Relaxed structures: La6ZnGa5

Films of La6ZnGa5 were cut with (001) or (100) faces. Each has the bulk's composition, and bare surfaces. Indices refer to the conventional cell of the ordered crystal (Immm). On the cubic axes of the simpler crystal in which Zn and Ga aren't told apart, (001) is of the type {110} and (100) is of the type {110}. The in-plane lattice was held at the bulk's, and all atoms relaxed.

The (001) surface of La6ZnGa5 (Immm), 7.9 Å film, relaxed in PBEsol (Quantum ESPRESSO):
12
Lattice="7.4164 0 0 0 5.2422 0 0 0 18.2608" pbc="T T F"
Ga 0 2.621 6.406
La 1.798 0 6.538
La 5.618 0 6.538
Ga 3.708 2.621 6.636
Ga 0 0 9.13
Zn 3.708 0 9.13
La 1.789 2.621 9.13
La 5.628 2.621 9.13
Ga 3.708 2.621 11.625
La 1.798 0 11.723
La 5.618 0 11.723
Ga 0 2.621 11.855

The (100) surface of La6ZnGa5 (Immm), 7.9 Å film, relaxed in PBEsol (Quantum ESPRESSO):
36
Lattice="15.7545 0 0 0 7.4164 0 0 0 18.2436" pbc="T T F"
Ga 0 3.708 6.391
Ga 5.24 0 6.514
Ga 10.514 0 6.514
La 7.877 1.828 6.509
La 7.877 5.589 6.509
La 2.658 1.916 6.584
La 13.097 1.916 6.584
Ga 5.332 3.708 6.552
Ga 10.423 3.708 6.552
La 2.658 5.5 6.584
La 13.097 5.5 6.584
Zn 0 0 6.683
Ga 2.531 0 9.122
Ga 7.877 0 9.122
Ga 13.224 0 9.122
La 5.258 1.832 9.122
La 10.497 1.832 9.122
La 0 1.959 9.122
Ga 2.653 3.708 9.122
Zn 7.877 3.708 9.122
Ga 13.102 3.708 9.122
La 0 5.457 9.122
La 5.258 5.585 9.122
La 10.497 5.585 9.122
Zn 0 0 11.561
Ga 5.24 0 11.73
Ga 10.514 0 11.73
La 7.877 1.828 11.735
La 2.658 1.916 11.659
La 13.097 1.916 11.659
Ga 5.332 3.708 11.692
Ga 10.423 3.708 11.692
La 2.658 5.5 11.659
La 13.097 5.5 11.659
La 7.877 5.589 11.735
Ga 0 3.708 11.852
